Relaxed structures from a DFT study of N on C's site in C (Fd-3m)

They can include metastable forms and reference structures, such as a clean host or a free molecule. Learned potentials proposed many of the starting structures, and made any amorphous part.

A periodic cell (C127N, charge -1), relaxed in DD-RSH-CAM:
128
Lattice="7.1195 -7.1195 0 7.1195 0 7.1195 0 -7.1195 7.1195" pbc="T T T"
C 4.871 -3.981 1.328
C 3.123 -2.231 1.328
C 1.359 -0.472 1.269
C 6.512 -5.608 1.508
C 7.56 -8.439 2.2
C 5.77 -6.629 2.24
C 3.997 -4.891 2.228
C 2.225 -3.115 2.221
C 6.673 -7.549 3.097
C 4.873 -5.791 3.136
C 8.441 -5.781 3.098
C 3.112 -4.005 3.115
C 6.682 -3.978 3.141
C 1.337 -2.219 3.103
C 4.895 -2.221 3.114
C 3.108 -0.446 3.102
C 7.565 -10.237 4.002
C 5.792 -8.452 3.995
C 9.342 -8.453 3.998
C 3.996 -6.673 4.011
C 7.563 -6.673 3.995
C 2.225 -4.899 4.004
C 5.78 -4.89 4.011
C 4.003 -3.114 4.005
C 6.678 -9.348 4.891
C 4.9 -7.567 4.887
C 8.455 -7.564 4.889
C 3.124 -5.792 4.887
C 6.676 -5.784 4.891
C 10.239 -5.786 4.891
C 1.337 -4.016 4.901
C 4.895 -4.005 4.898
C 8.459 -4.008 4.888
C 3.116 -2.226 4.893
C 6.683 -2.233 4.886
C 4.908 -0.447 4.9
C 7.56 -12.039 5.8
C 5.792 -10.243 5.787
C 9.342 -10.24 5.785
C 4.018 -8.463 5.776
C 7.565 -8.457 5.782
C 11.129 -8.454 5.784
C 2.254 -6.682 5.755
C 5.787 -6.677 5.779
C 9.347 -6.676 5.781
C 4.004 -4.899 5.783
C 7.567 -4.898 5.779
C 5.787 -3.115 5.783
C 1.358 -5.85 6.648
C 6.744 -0.474 6.646
C 6.673 -11.141 6.689
C 4.9 -9.352 6.672
C 8.455 -9.349 6.675
C 3.133 -7.577 6.662
C 6.677 -7.567 6.672
C 10.241 -7.565 6.674
C 4.899 -5.788 6.671
C 8.459 -5.786 6.671
C 12.035 -5.783 6.689
C 3.108 -4.017 6.674
C 6.679 -4.008 6.671
C 10.243 -4.009 6.671
C 4.907 -2.219 6.673
C 8.469 -2.243 6.661
N 0.644 -6.885 7.357
C 5.769 -11.996 7.609
C 9.325 -12.04 7.568
C 3.994 -10.226 7.567
C 7.563 -10.243 7.565
C 11.125 -10.237 7.562
C 2.253 -8.484 7.556
C 5.787 -8.459 7.561
C 9.346 -8.457 7.562
C 12.928 -8.44 7.565
C 4.009 -6.681 7.558
C 7.568 -6.678 7.56
C 11.134 -6.675 7.564
C 5.787 -4.898 7.561
C 9.349 -4.898 7.561
C 7.569 -3.121 7.558
C 3.113 -5.79 8.448
C 8.459 -4.008 8.45
C 6.681 -2.224 8.448
C 8.442 -11.14 8.457
C 6.676 -9.346 8.455
C 10.239 -9.347 8.452
C 4.899 -7.568 8.45
C 8.458 -7.567 8.452
C 12.035 -7.551 8.455
C 6.679 -5.788 8.451
C 10.238 -5.785 8.454
C 4.897 -4.008 8.451
C 9.326 -13.79 9.318
C 11.123 -12.019 9.339
C 5.78 -10.227 9.349
C 9.341 -10.242 9.337
C 12.908 -10.236 9.339
C 4.004 -8.455 9.34
C 7.567 -8.46 9.341
C 11.133 -8.452 9.335
C 5.786 -6.677 9.341
C 9.349 -6.677 9.34
C 7.567 -4.897 9.341
C 7.52 -11.995 9.362
C 10.236 -11.129 10.229
C 8.458 -9.351 10.23
C 12.021 -9.344 10.228
C 6.679 -7.567 10.231
C 10.242 -7.567 10.23
C 4.897 -5.787 10.232
C 8.459 -5.788 10.23
C 6.678 -4.007 10.232
C 11.125 -13.796 11.121
C 9.341 -12.021 11.115
C 12.908 -12.019 11.123
C 7.561 -10.224 11.134
C 11.13 -10.24 11.118
C 5.788 -8.456 11.123
C 9.352 -8.463 11.11
C 7.57 -6.681 11.118
C 12.021 -11.13 12.014
C 10.243 -9.352 12.006
C 8.469 -7.578 11.996
C 6.681 -5.791 12.015
C 12.928 -13.793 12.919
C 11.133 -12.023 12.906
C 9.352 -10.248 12.896
C 7.574 -8.485 12.874

A periodic cell (C127N, atomic moments summing to 0.7 μB), relaxed in r2SCAN:
128
Lattice="7.1195 -7.1195 0 7.1195 0 7.1195 0 -7.1195 7.1195" pbc="T T T"
C 4.899 -4.014 1.337
C 3.106 -2.221 1.337
C 6.65 -5.833 1.359
C 1.288 -0.469 1.358
C 4.003 -4.898 2.226
C 2.22 -3.116 2.226
C 7.553 -8.48 2.251
C 5.758 -6.686 2.25
C 6.664 -7.576 3.13
C 4.887 -5.789 3.123
C 8.449 -5.79 3.117
C 3.116 -4.004 3.111
C 6.673 -4.014 3.11
C 1.331 -2.233 3.123
C 4.893 -2.227 3.116
C 3.106 -0.447 3.111
C 7.561 -10.232 4.003
C 5.775 -8.463 4.016
C 9.34 -8.455 4.005
C 4.006 -6.676 4.002
C 7.557 -6.681 4.011
C 2.227 -4.891 3.998
C 5.783 -4.898 4.005
C 4.004 -3.115 4.005
C 6.672 -9.35 4.9
C 4.89 -7.568 4.9
C 8.451 -7.568 4.898
C 3.134 -5.784 4.876
C 6.672 -5.788 4.898
C 10.232 -5.789 4.897
C 1.335 -3.986 4.877
C 4.9 -4.004 4.894
C 8.45 -4.008 4.898
C 3.116 -2.221 4.894
C 6.673 -2.22 4.904
C 4.899 -0.447 4.904
C 7.585 -11.999 5.769
C 5.782 -10.242 5.79
C 9.346 -10.227 5.781
C 3.996 -8.456 5.79
C 7.56 -8.458 5.788
C 11.122 -8.455 5.788
C 2.24 -6.652 5.768
C 5.78 -6.678 5.788
C 9.339 -6.678 5.788
C 4.011 -4.891 5.78
C 7.56 -4.898 5.788
C 5.783 -3.115 5.788
C 1.488 -5.636 6.528
C 6.683 -11.134 6.676
C 4.892 -9.348 6.677
C 8.454 -9.346 6.676
C 3.106 -7.557 6.675
C 6.672 -7.568 6.678
C 10.231 -7.568 6.678
C 4.893 -5.786 6.676
C 8.451 -5.788 6.678
C 12.012 -5.79 6.68
C 3.135 -3.985 6.674
C 6.672 -4.008 6.678
C 10.232 -4.008 6.679
C 4.887 -2.233 6.679
C 8.449 -2.227 6.68
C 6.648 -0.471 6.722
C 9.361 -11.997 7.543
C 5.792 -12.034 7.562
C 4.001 -10.236 7.566
C 7.562 -10.241 7.565
C 11.126 -10.231 7.566
C 5.78 -8.458 7.567
C 9.339 -8.458 7.568
C 12.877 -8.48 7.577
C 2.203 -8.445 7.561
C 3.998 -6.675 7.565
C 7.559 -6.678 7.568
C 11.117 -6.681 7.57
C 5.78 -4.899 7.567
C 9.339 -4.898 7.568
C 7.557 -3.121 7.57
N 7.422 -13.932 7.701
C 8.453 -11.134 8.447
C 3.106 -5.785 8.447
C 6.674 -9.349 8.456
C 10.229 -9.35 8.457
C 4.891 -7.566 8.456
C 8.451 -7.568 8.458
C 11.998 -7.576 8.466
C 6.671 -5.788 8.458
C 10.231 -5.788 8.458
C 4.89 -4.01 8.457
C 8.451 -4.008 8.458
C 6.664 -2.241 8.466
C 9.322 -13.792 9.334
C 7.565 -12.035 9.335
C 11.116 -12.019 9.346
C 5.782 -10.239 9.345
C 9.338 -10.242 9.346
C 3.998 -8.455 9.345
C 7.56 -8.458 9.348
C 5.78 -6.678 9.348
C 9.339 -6.678 9.348
C 7.56 -4.899 9.348
C 12.894 -10.245 9.353
C 11.111 -8.463 9.353
C 10.228 -11.131 10.237
C 12.007 -9.352 10.242
C 8.451 -9.348 10.237
C 6.673 -7.566 10.239
C 10.23 -7.568 10.239
C 4.892 -5.788 10.238
C 8.454 -5.786 10.236
C 6.672 -4.01 10.239
C 11.12 -13.796 11.126
C 9.338 -12.019 11.128
C 12.901 -12.02 11.131
C 7.561 -10.237 11.127
C 11.117 -10.241 11.13
C 5.782 -8.455 11.129
C 9.338 -8.456 11.131
C 7.562 -6.676 11.13
C 12.011 -11.13 12.02
C 10.229 -9.348 12.02
C 8.454 -7.557 12.023
C 6.683 -5.785 12.024
C 12.911 -13.792 12.924
C 11.119 -12.019 12.909
C 9.338 -10.238 12.909
C 7.566 -8.444 12.925
